Relaxed structures: HfTaNb2C4

One point defect at a time was put into HfTaNb2C4: Nb vacancy (site 1 of 2); Hf-on-Ta antisite. The perfect cell has 32 atoms. Its lattice was held, and the atoms relaxed.

HfTaNb2C4 (P4mm), relaxed in r2SCAN:
{"group": "P4mm", "cell": {"a": 3.194, "c": 9.018}, "sites": [["C", "1a", 0, 0, 0.2476], ["C", "1a", 0, 0, 0.7525], ["C", "1b", 0.5, 0.5, 0.5037], ["C", "1b", 0.5, 0.5, 0.9977], ["Hf", "1a", 0, 0, 0.4982], ["Nb", "1a", 0, 0, 0.0026], ["Nb", "1b", 0.5, 0.5, 0.2453], ["Ta", "1b", 0.5, 0.5, 0.7523]]}

HfTaNb2C4 (P4mm), relaxed in PBEsol:
{"group": "P4mm", "cell": {"a": 3.173, "c": 8.953}, "sites": [["C", "1a", 0, 0, 0.5027], ["C", "1a", 0, 0, 0.9984], ["C", "1b", 0.5, 0.5, 0.2474], ["C", "1b", 0.5, 0.5, 0.7526], ["Hf", "1b", 0.5, 0.5, 0.4985], ["Nb", "1a", 0, 0, 0.2466], ["Nb", "1b", 0.5, 0.5, 0.0021], ["Ta", "1a", 0, 0, 0.7517]]}

A neutral Nb vacancy (site 1 of 2) in HfTaNb2C4 (P4mm), 32-atom cell, relaxed in r2SCAN:
{"group": "I4mm", "cell": {"a": 6.388, "c": 18.035}, "sites": [["C", "2a", 0, 0, 0.1245], ["C", "2a", 0, 0, 0.3786], ["C", "2a", 0, 0, 0.6219], ["C", "2a", 0, 0, 0.8755], ["C", "4b", 0, 0.5, 0.1234], ["C", "4b", 0, 0.5, 0.3769], ["C", "8c", 0.2454, 0.2454, 0.5007], ["C", "8c", 0.2499, 0.2499, 0.2487], ["Hf", "2a", 0, 0, 0.254], ["Hf", "2a", 0, 0, 0.7465], ["Hf", "4b", 0, 0.5, 0.2507], ["Nb", "2a", 0, 0, 0.4993], ["Nb", "4b", 0, 0.5, 0.4993], ["Nb", "8c", 0.2432, 0.2432, 0.88], ["Ta", "8c", 0.2443, 0.2443, 0.1207]]}

A neutral Nb vacancy (site 1 of 2) in HfTaNb2C4 (P4mm), 32-atom cell, relaxed in PBEsol:
{"group": "I4mm", "cell": {"a": 6.346, "c": 17.907}, "sites": [["C", "2a", 0, 0, 0.124], ["C", "2a", 0, 0, 0.3783], ["C", "2a", 0, 0, 0.6221], ["C", "2a", 0, 0, 0.8761], ["C", "4b", 0, 0.5, 0.1235], ["C", "4b", 0, 0.5, 0.3768], ["C", "8c", 0.2466, 0.2466, 0.5005], ["C", "8c", 0.25, 0.25, 0.249], ["Hf", "2a", 0, 0, 0.2535], ["Hf", "2a", 0, 0, 0.7472], ["Hf", "4b", 0, 0.5, 0.2506], ["Nb", "2a", 0, 0, 0.4994], ["Nb", "4b", 0, 0.5, 0.4994], ["Nb", "8c", 0.2445, 0.2445, 0.8792], ["Ta", "8c", 0.2452, 0.2452, 0.1213]]}

A neutral Hf-on-Ta antisite in HfTaNb2C4 (P4mm), 32-atom cell, relaxed in r2SCAN:
{"group": "I4mm", "cell": {"a": 6.388, "c": 18.035}, "sites": [["C", "2a", 0, 0, 0.2488], ["C", "2a", 0, 0, 0.5006], ["C", "2a", 0, 0, 0.7516], ["C", "2a", 0, 0, 0.9978], ["C", "4b", 0, 0.5, 0.2511], ["C", "4b", 0, 0.5, 0.4981], ["C", "8c", 0.2468, 0.2468, 0.8737], ["C", "8c", 0.2496, 0.2496, 0.1261], ["Hf", "2a", 0, 0, 0.3738], ["Hf", "8c", 0.25, 0.25, 0.0013], ["Nb", "2a", 0, 0, 0.1269], ["Nb", "2a", 0, 0, 0.6277], ["Nb", "4b", 0, 0.5, 0.1274], ["Nb", "8c", 0.2477, 0.2477, 0.7481], ["Ta", "2a", 0, 0, 0.8742], ["Ta", "4b", 0, 0.5, 0.374]]}

A neutral Hf-on-Ta antisite in HfTaNb2C4 (P4mm), 32-atom cell, relaxed in PBEsol:
{"group": "I4mm", "cell": {"a": 6.346, "c": 17.907}, "sites": [["C", "2a", 0, 0, 0.2489], ["C", "2a", 0, 0, 0.501], ["C", "2a", 0, 0, 0.7513], ["C", "2a", 0, 0, 0.9982], ["C", "4b", 0, 0.5, 0.2508], ["C", "4b", 0, 0.5, 0.4987], ["C", "8c", 0.2469, 0.2469, 0.8737], ["C", "8c", 0.2498, 0.2498, 0.1262], ["Hf", "2a", 0, 0, 0.3741], ["Hf", "8c", 0.2499, 0.2499, 0.0011], ["Nb", "2a", 0, 0, 0.1262], ["Nb", "2a", 0, 0, 0.6273], ["Nb", "4b", 0, 0.5, 0.1267], ["Nb", "8c", 0.249, 0.249, 0.7485], ["Ta", "2a", 0, 0, 0.8743], ["Ta", "4b", 0, 0.5, 0.3743]]}
